Computed properties of Hf4Pt4AlInSb2 (I-4)

Hf4Pt4AlInSb2 was derived from Hf2Pt2InSb (I-42d) by replacing 50% of the In by Al in an ordered pattern.

Method
VASP relaxed the cell in r2SCAN, with PBE PAW potentials (Al, In_d, Sb, Hf_pv, Pt), a 450 eV cutoff, Gaussian smearing of 0.02 eV. That geometry also served for the hybrid HSE06 (VASP). A copy was also relaxed with PBEsol (VASP).

Computing times, on virtual CPUs of a shared Intel Xeon server
Method | k-points | One run
r2SCAN (VASP) | 6×6×6 | 3.9 min on 8 CPUs
PBEsol (VASP) | 6×6×6 | 4.7 min on 2 CPUs
LAK (VASP) | 6×6×6 | 13 min on 2 CPUs
PBE0 (VASP) | 3×3×3 | 12 min on 16 CPUs
HSE06 (VASP) | 3×3×3 | 12 min on 16 CPUs
One run is the wall time to compute the 12-atom cell from scratch, at fixed geometry with those k-points, plus any analysis of its bands, orbitals and charges, which differs between methods.

Spin-orbit coupling is left out of the properties listed below, though the crystal holds Pt and Sb.

Structure
The crystal is tetragonal (I-4). Its primitive cell in POSCAR format:
Hf4Pt4AlInSb2
1.0
-3.1472 3.1472 6.3102
3.1472 -3.1472 6.3102
3.1472 3.1472 -6.3102
Al In Sb Hf Pt
1 1 2 4 4
Direct
0.75 0.25 0.5
0 0 0
0.25 0.75 0.5
0.5 0.5 0
0.9946 0.4946 0.5
0.5054 0.0054 0.5
0.7547 0.7547 0
0.2453 0.2453 0
0.6249 0.6125 0.4946
0.3875 0.8821 0.0124
0.1179 0.1303 0.5054
0.8697 0.3751 0.9876

Properties
Property | r2SCAN | HSE06 | PBEsol
Band gap (eV) | 1.07 | 1.27 | 0.94
Formation energy (eV/atom) | −1.095 | n/a | −0.969
Volume per atom (Å³) | 20.83 | n/a | 20.51
Bulk modulus (GPa) | 151 | n/a | 152
Harmonic-mean electron mass (m_e) | 0.754 | n/a | n/a

In r2SCAN the gap is direct; the valence edge is mainly Hf d and Pt p; the conduction edge is mainly Pt d and Hf d. PBE0 typically makes a semiconductor's gap 0.5 eV too wide. The hybrid PBE0 in the program VASP disagrees on the band gap, giving 1.89 eV.

Stability
At 0 K, PBEsol finds no imaginary vibration at the zone centre.